Crystal record: Cd3Se2Cl2 (I213)

Cd3Se2Cl2 was derived from Hg3Se2Cl2 (I213) by replacing Hg by Cd.

Method
VASP relaxed the cell in PBEsol, with PBE PAW potentials (Cl, Se, Cd), a 500 eV cutoff, Gaussian smearing of 0.1 eV. That geometry also served for the hybrid HSE06 (VASP). A copy was also relaxed with the machine-learned potential PET-OMat-S.

Computing times, on virtual CPUs of a shared Intel Xeon server
Method | k-points | One run
PBEsol (VASP) | 5×5×5 | 4 min on 1 CPU
r2SCAN (VASP) | 5×5×5 | 4.6 min on 2 CPUs
DD-r2SCANH (VASP) | 3×3×3 | 3.6 min on 16 CPUs
HSE06 (VASP) | 3×3×3 | 6.9 min on 16 CPUs
PET-OMat-S | n/a | under 1 s on 1 CPU
One run is the wall time to compute the 14-atom cell from scratch, at fixed geometry with those k-points, plus any analysis of its bands, orbitals and charges, which differs between methods. One run of DD-r2SCANH (VASP) leaves out the run for its permittivity.

Structure
data_Cd3Se2Cl2
_symmetry_space_group_name_H-M 'I213'
_symmetry_Int_Tables_number 199
_cell_length_a 8.929
_cell_length_b 8.929
_cell_length_c 8.929
_cell_angle_alpha 90
_cell_angle_beta 90
_cell_angle_gamma 90
loop_
_atom_site_label
_atom_site_fract_x
_atom_site_fract_y
_atom_site_fract_z
Cl1 0.2311 0.2311 0.2311
Se1 0.0291 0.4709 0.5291
Cd1 0 0.25 0.9123

Cd has 2 Cl at 2.73 and 2 Se at 2.56 Å.

Properties
Method | Band gap (eV) | Formation energy (eV/atom) | Volume per atom (Å³) | Bulk modulus (GPa)
PBEsol | 1.85 | −0.729 | 25.42 | 17
HSE06 | 2.96 | n/a | n/a | n/a
PET-OMat-S | n/a | −0.842 | 28.44 | n/a

In PBEsol the gap is indirect; the valence edge is mainly Se p.

Stability
At 0 K, PBEsol finds no imaginary vibration at the zone centre, though SG4 in the program VASP finds a vibration that is very soft or unstable.